Relaxed structures: MgHg3S2Se2

Biaxial strain was applied to MgHg3S2Se2 in the (0001) plane. Positive strain is tensile. Indices refer to the conventional cell of the ordered crystal (R3m). The atoms and the rest of the lattice relaxed, so that the only stress is the imposed one.

MgHg3S2Se2 (R3m), relaxed in LDA (Quantum ESPRESSO):
{"group": "R3m", "cell": {"a": 4.18, "c": 40.522}, "sites": [["Hg", "3a", 0, 0, 0.1706], ["Hg", "3a", 0, 0, 0.4144], ["Hg", "3a", 0, 0, 0.5854], ["Mg", "3a", 0, 0, 0.9973], ["S", "3a", 0, 0, 0.5229], ["S", "3a", 0, 0, 0.9375], ["Se", "3a", 0, 0, 0.1054], ["Se", "3a", 0, 0, 0.3498]]}

MgHg3S2Se2 (R3m), relaxed in MS-B86bl (VASP):
{"group": "R3m", "cell": {"a": 4.281, "c": 41.546}, "sites": [["Hg", "3a", 0, 0, 0.4148], ["Hg", "3a", 0, 0, 0.5856], ["Hg", "3a", 0, 0, 0.8302], ["Mg", "3a", 0, 0, 0.0025], ["S", "3a", 0, 0, 0.062], ["S", "3a", 0, 0, 0.477], ["Se", "3a", 0, 0, 0.6499], ["Se", "3a", 0, 0, 0.8949]]}

MgHg3S2Se2 (R3m), -2% biaxial strain in the (0001) plane, relaxed in r2SCAN (VASP):
{"group": "R3m", "cell": {"a": 4.168, "c": 42.102}, "sites": [["Hg", "3a", 0, 0, 0.1692], ["Hg", "3a", 0, 0, 0.4132], ["Hg", "3a", 0, 0, 0.5844], ["Mg", "3a", 0, 0, 0.997], ["S", "3a", 0, 0, 0.5239], ["S", "3a", 0, 0, 0.9391], ["Se", "3a", 0, 0, 0.106], ["Se", "3a", 0, 0, 0.3503]]}

MgHg3S2Se2 (R3m), -2% biaxial strain in the (0001) plane, relaxed in PBEsol (VASP):
{"group": "R3m", "cell": {"a": 4.144, "c": 41.82}, "sites": [["Hg", "3a", 0, 0, 0.4157], ["Hg", "3a", 0, 0, 0.5864], ["Hg", "3a", 0, 0, 0.8305], ["Mg", "3a", 0, 0, 0.0032], ["S", "3a", 0, 0, 0.0616], ["S", "3a", 0, 0, 0.4763], ["Se", "3a", 0, 0, 0.6492], ["Se", "3a", 0, 0, 0.8939]]}

MgHg3S2Se2 (R3m), -2% biaxial strain in the (0001) plane, relaxed in LDA (Quantum ESPRESSO):
{"group": "R3m", "cell": {"a": 4.096, "c": 41.348}, "sites": [["Hg", "3a", 0, 0, 0.1695], ["Hg", "3a", 0, 0, 0.4136], ["Hg", "3a", 0, 0, 0.5843], ["Mg", "3a", 0, 0, 0.9968], ["S", "3a", 0, 0, 0.5237], ["S", "3a", 0, 0, 0.9384], ["Se", "3a", 0, 0, 0.1062], ["Se", "3a", 0, 0, 0.3508]]}

MgHg3S2Se2 (R3m), -1% biaxial strain in the (0001) plane, relaxed in r2SCAN (VASP):
{"group": "R3m", "cell": {"a": 4.21, "c": 41.711}, "sites": [["Hg", "3a", 0, 0, 0.1697], ["Hg", "3a", 0, 0, 0.4137], ["Hg", "3a", 0, 0, 0.5849], ["Mg", "3a", 0, 0, 0.9972], ["S", "3a", 0, 0, 0.5235], ["S", "3a", 0, 0, 0.9387], ["Se", "3a", 0, 0, 0.1056], ["Se", "3a", 0, 0, 0.3499]]}

MgHg3S2Se2 (R3m), -1% biaxial strain in the (0001) plane, relaxed in PBEsol (VASP):
{"group": "R3m", "cell": {"a": 4.186, "c": 41.415}, "sites": [["Hg", "3a", 0, 0, 0.4152], ["Hg", "3a", 0, 0, 0.586], ["Hg", "3a", 0, 0, 0.83], ["Mg", "3a", 0, 0, 0.003], ["S", "3a", 0, 0, 0.062], ["S", "3a", 0, 0, 0.4767], ["Se", "3a", 0, 0, 0.6497], ["Se", "3a", 0, 0, 0.8942]]}

MgHg3S2Se2 (R3m), -1% biaxial strain in the (0001) plane, relaxed in LDA (Quantum ESPRESSO):
{"group": "R3m", "cell": {"a": 4.138, "c": 40.934}, "sites": [["Hg", "3a", 0, 0, 0.17], ["Hg", "3a", 0, 0, 0.414], ["Hg", "3a", 0, 0, 0.5848], ["Mg", "3a", 0, 0, 0.997], ["S", "3a", 0, 0, 0.5233], ["S", "3a", 0, 0, 0.9379], ["Se", "3a", 0, 0, 0.1058], ["Se", "3a", 0, 0, 0.3503]]}

MgHg3S2Se2 (R3m), +1% biaxial strain in the (0001) plane, relaxed in r2SCAN (VASP):
{"group": "R3m", "cell": {"a": 4.295, "c": 40.953}, "sites": [["Hg", "3a", 0, 0, 0.1706], ["Hg", "3a", 0, 0, 0.4144], ["Hg", "3a", 0, 0, 0.5858], ["Mg", "3a", 0, 0, 0.9977], ["S", "3a", 0, 0, 0.5228], ["S", "3a", 0, 0, 0.9379], ["Se", "3a", 0, 0, 0.1049], ["Se", "3a", 0, 0, 0.349]]}

MgHg3S2Se2 (R3m), +1% biaxial strain in the (0001) plane, relaxed in PBEsol (VASP):
{"group": "R3m", "cell": {"a": 4.271, "c": 40.642}, "sites": [["Hg", "3a", 0, 0, 0.1709], ["Hg", "3a", 0, 0, 0.4147], ["Hg", "3a", 0, 0, 0.5858], ["Mg", "3a", 0, 0, 0.9975], ["S", "3a", 0, 0, 0.5227], ["S", "3a", 0, 0, 0.9373], ["Se", "3a", 0, 0, 0.105], ["Se", "3a", 0, 0, 0.3494]]}

MgHg3S2Se2 (R3m), +1% biaxial strain in the (0001) plane, relaxed in LDA (Quantum ESPRESSO):
{"group": "R3m", "cell": {"a": 4.222, "c": 40.128}, "sites": [["Hg", "3a", 0, 0, 0.171], ["Hg", "3a", 0, 0, 0.4148], ["Hg", "3a", 0, 0, 0.5858], ["Mg", "3a", 0, 0, 0.9976], ["S", "3a", 0, 0, 0.5226], ["S", "3a", 0, 0, 0.9371], ["Se", "3a", 0, 0, 0.105], ["Se", "3a", 0, 0, 0.3493]]}

MgHg3S2Se2 (R3m), +2% biaxial strain in the (0001) plane, relaxed in r2SCAN (VASP):
{"group": "R3m", "cell": {"a": 4.338, "c": 40.59}, "sites": [["Hg", "3a", 0, 0, 0.4138], ["Hg", "3a", 0, 0, 0.5852], ["Hg", "3a", 0, 0, 0.8289], ["Mg", "3a", 0, 0, 0.0021], ["S", "3a", 0, 0, 0.0624], ["S", "3a", 0, 0, 0.4775], ["Se", "3a", 0, 0, 0.6514], ["Se", "3a", 0, 0, 0.8955]]}

MgHg3S2Se2 (R3m), +2% biaxial strain in the (0001) plane, relaxed in PBEsol (VASP):
{"group": "R3m", "cell": {"a": 4.313, "c": 40.27}, "sites": [["Hg", "3a", 0, 0, 0.1712], ["Hg", "3a", 0, 0, 0.4151], ["Hg", "3a", 0, 0, 0.5862], ["Mg", "3a", 0, 0, 0.9978], ["S", "3a", 0, 0, 0.5224], ["S", "3a", 0, 0, 0.937], ["Se", "3a", 0, 0, 0.1046], ["Se", "3a", 0, 0, 0.3489]]}

MgHg3S2Se2 (R3m), +2% biaxial strain in the (0001) plane, relaxed in LDA (Quantum ESPRESSO):
{"group": "R3m", "cell": {"a": 4.264, "c": 39.741}, "sites": [["Hg", "3a", 0, 0, 0.1714], ["Hg", "3a", 0, 0, 0.4151], ["Hg", "3a", 0, 0, 0.5863], ["Mg", "3a", 0, 0, 0.9978], ["S", "3a", 0, 0, 0.5222], ["S", "3a", 0, 0, 0.9368], ["Se", "3a", 0, 0, 0.1047], ["Se", "3a", 0, 0, 0.3488]]}

MgHg3S2Se2 (R3m), +2% biaxial strain in the (0001) plane, relaxed in MS-B86bl (VASP):
{"group": "R3m", "cell": {"a": 4.366, "c": 40.903}, "sites": [["Hg", "3a", 0, 0, 0.4141], ["Hg", "3a", 0, 0, 0.585], ["Hg", "3a", 0, 0, 0.8295], ["Mg", "3a", 0, 0, 0.0021], ["S", "3a", 0, 0, 0.0625], ["S", "3a", 0, 0, 0.4775], ["Se", "3a", 0, 0, 0.6506], ["Se", "3a", 0, 0, 0.8955]]}

MgHg3S2Se2 (R3m), +2% biaxial strain in the (0001) plane, other dimensions held, relaxed in r2SCAN (VASP):
{"group": "R3m", "cell": {"a": 4.338, "c": 41.33}, "sites": [["Hg", "3a", 0, 0, 0.4143], ["Hg", "3a", 0, 0, 0.5854], ["Hg", "3a", 0, 0, 0.8295], ["Mg", "3a", 0, 0, 0.0023], ["S", "3a", 0, 0, 0.062], ["S", "3a", 0, 0, 0.4772], ["Se", "3a", 0, 0, 0.6508], ["Se", "3a", 0, 0, 0.8952]]}

MgHg3S2Se2 (R3m), +2% biaxial strain in the (0001) plane, other dimensions held, relaxed in PBEsol (VASP):
{"group": "R3m", "cell": {"a": 4.313, "c": 41.025}, "sites": [["Hg", "3a", 0, 0, 0.1707], ["Hg", "3a", 0, 0, 0.4149], ["Hg", "3a", 0, 0, 0.5856], ["Mg", "3a", 0, 0, 0.9975], ["S", "3a", 0, 0, 0.5227], ["S", "3a", 0, 0, 0.9373], ["Se", "3a", 0, 0, 0.1049], ["Se", "3a", 0, 0, 0.3496]]}

MgHg3S2Se2 (R3m), +2% biaxial strain in the (0001) plane, other dimensions held, relaxed in LDA (Quantum ESPRESSO):
{"group": "R3m", "cell": {"a": 4.264, "c": 40.521}, "sites": [["Hg", "3a", 0, 0, 0.1709], ["Hg", "3a", 0, 0, 0.4149], ["Hg", "3a", 0, 0, 0.5857], ["Mg", "3a", 0, 0, 0.9975], ["S", "3a", 0, 0, 0.5226], ["S", "3a", 0, 0, 0.9371], ["Se", "3a", 0, 0, 0.105], ["Se", "3a", 0, 0, 0.3496]]}
